Relaxed structures: RhNiZn2

In RhNiZn2, a fraction x of the Rh atoms was replaced by Co. Every composition used one cell of 12 atoms with 3 of these sites, and the atoms and the lattice relaxed.

RhNiZn2 (I4/mmm), relaxed in r2SCAN (our DFT code):
{"group": "I4/mmm", "cell": {"a": 4.134, "c": 5.846}, "sites": [["Ni", "2a", 0, 0, 0], ["Rh", "2b", 0, 0, 0.5], ["Zn", "4d", 0, 0.5, 0.25]]}

RhNiZn2 (I4/mmm), relaxed in PBEsol (our DFT code):
{"group": "I4/mmm", "cell": {"a": 4.12, "c": 5.826}, "sites": [["Ni", "2a", 0, 0, 0], ["Rh", "2b", 0, 0, 0.5], ["Zn", "4d", 0, 0.5, 0.25]]}

RhNiZn2 (I4/mmm), relaxed in SOGGA (VASP):
{"group": "I4/mmm", "cell": {"a": 4.11, "c": 5.812}, "sites": [["Ni", "2a", 0, 0, 0], ["Rh", "2b", 0, 0, 0.5], ["Zn", "4d", 0, 0.5, 0.25]]}

RhNiZn2 (started in I4/mmm), relaxed in HSE06 (our DFT code):
{"group": "Immm", "cell": {"a": 4.152, "b": 4.153, "c": 5.873}, "sites": [["Ni", "2a", 0, 0, 0], ["Rh", "2c", 0, 0, 0.5], ["Zn", "4j", 0, 0.5, 0.25]]}

CoRh2Ni3Zn6 (Immm), relaxed in PBEsol (our DFT code):
{"group": "Immm", "cell": {"a": 4.081, "b": 5.778, "c": 12.243}, "sites": [["Co", "2b", 0, 0.5, 0.5], ["Ni", "2c", 0, 0, 0.5], ["Ni", "4i", 0, 0, 0.1683], ["Rh", "4j", 0, 0.5, 0.1658], ["Zn", "4g", 0, 0.2389, 0], ["Zn", "8l", 0, 0.2558, 0.3371]]}

CoRh2Ni3Zn6 (Immm), relaxed in SOGGA (VASP):
{"group": "Immm", "cell": {"a": 4.071, "b": 5.765, "c": 12.213}, "sites": [["Co", "2b", 0, 0.5, 0.5], ["Ni", "2c", 0, 0, 0.5], ["Ni", "4i", 0, 0, 0.1686], ["Rh", "4j", 0, 0.5, 0.1657], ["Zn", "4g", 0, 0.2388, 0], ["Zn", "8l", 0, 0.2559, 0.337]]}

CoRh2Ni3Zn6 (Immm), relaxed in HSE06 (our DFT code):
{"group": "Immm", "cell": {"a": 4.108, "b": 5.836, "c": 12.328}, "sites": [["Co", "2b", 0, 0.5, 0.5], ["Ni", "2c", 0, 0, 0.5], ["Ni", "4i", 0, 0, 0.167], ["Rh", "4j", 0, 0.5, 0.1662], ["Zn", "4g", 0, 0.2406, 0], ["Zn", "8l", 0, 0.255, 0.3366]]}

Co2RhNi3Zn6 (Immm), relaxed in PBEsol (our DFT code):
{"group": "Immm", "cell": {"a": 4.043, "b": 5.725, "c": 12.127}, "sites": [["Co", "4j", 0, 0.5, 0.3323], ["Ni", "2a", 0, 0, 0], ["Ni", "4i", 0, 0, 0.3349], ["Rh", "2d", 0, 0.5, 0], ["Zn", "4h", 0, 0.2609, 0.5], ["Zn", "8l", 0, 0.2447, 0.17]]}

Co2RhNi3Zn6 (Immm), relaxed in HSE06 (our DFT code):
{"group": "Immm", "cell": {"a": 4.072, "b": 5.775, "c": 12.224}, "sites": [["Co", "4j", 0, 0.5, 0.3324], ["Ni", "2a", 0, 0, 0], ["Ni", "4i", 0, 0, 0.3337], ["Rh", "2d", 0, 0.5, 0], ["Zn", "4h", 0, 0.2595, 0.5], ["Zn", "8l", 0, 0.2454, 0.1694]]}

CoNiZn2 (I4/mmm), relaxed in r2SCAN (our DFT code):
{"group": "I4/mmm", "cell": {"a": 4.014, "c": 5.676}, "sites": [["Co", "2b", 0, 0, 0.5], ["Ni", "2a", 0, 0, 0], ["Zn", "4d", 0, 0.5, 0.25]]}

CoNiZn2 (I4/mmm), relaxed in PBEsol (our DFT code):
{"group": "I4/mmm", "cell": {"a": 4.004, "c": 5.662}, "sites": [["Co", "2b", 0, 0, 0.5], ["Ni", "2a", 0, 0, 0], ["Zn", "4d", 0, 0.5, 0.25]]}

CoNiZn2 (I4/mmm), relaxed in SOGGA (VASP):
{"group": "I4/mmm", "cell": {"a": 3.995, "c": 5.648}, "sites": [["Co", "2b", 0, 0, 0.5], ["Ni", "2a", 0, 0, 0], ["Zn", "4d", 0, 0.5, 0.25]]}

CoNiZn2 (I4/mmm), relaxed in HSE06 (our DFT code):
{"group": "I4/mmm", "cell": {"a": 4.038, "c": 5.707}, "sites": [["Co", "2b", 0, 0, 0.5], ["Ni", "2a", 0, 0, 0], ["Zn", "4d", 0, 0.5, 0.25]]}
